La2FeZrS6 (Fm-3m)

La2FeZrS6 was modelled from La2NiTiS6 (Fm-3m; itself made from La2CoTiO6 by substitution) by replacing Ni by Fe, then replacing Ti by Zr.

Method
Our DFT code relaxed the cell in PBEsol, with our DFT code's soft PAW datasets, plane waves to 420 eV, Gaussian smearing of 0.1 eV. That geometry also served for RPBE (VASP). A copy was also relaxed with the machine-learned potential MACE-MPA-0.

Computing times, on virtual CPUs of a shared Intel Xeon (Granite Rapids) server
Method | k-points | One run
PBEsol (our DFT code) | 6×6×6 | 31 s on 1 CPU
RPBE (VASP) | 6×6×6 | not given
MACE-MPA-0 | n/a | under 1 s on 1 CPU
One run is the wall time to compute the 10-atom cell from scratch, at fixed geometry with those k-points, plus any analysis of its bands, orbitals and charges, which differs between methods.

A machine-learned potential finds that this structure, once disturbed, distorts and gains at least 196 meV per atom. The properties listed below are for a state with no moment on Fe. The formation energy's elemental references include the S8 molecule.

Properties
Property | Method and value
Band gap (eV) | PBEsol gives 0.03, RPBE gives 0.15
Formation energy (eV/atom) | PBEsol gives −1.491, MACE-MPA-0 gives −1.329
Volume per atom (Å³) | PBEsol gives 19.82, MACE-MPA-0 gives 21.56

Stability
At 0 K, MACE-MPA-0 finds it unstable, with imaginary vibration at the zone centre (down to 166i cm⁻¹).

Structure
The crystal is cubic (Fm-3m). Its primitive cell in POSCAR format:
La2FeZrS6
1.0
0 4.6274 4.6274
4.6274 0 4.6274
4.6274 4.6274 0
S Zr Fe La
6 1 1 2
Direct
0.2636 0.7364 0.2636
0.2636 0.7364 0.7364
0.7364 0.2636 0.7364
0.7364 0.2636 0.2636
0.7364 0.7364 0.2636
0.2636 0.2636 0.7364
0 0 0
0.5 0.5 0.5
0.75 0.75 0.75
0.25 0.25 0.25

Zr has 6 S at 2.44 Å; Fe has 6 S at 2.19 Å.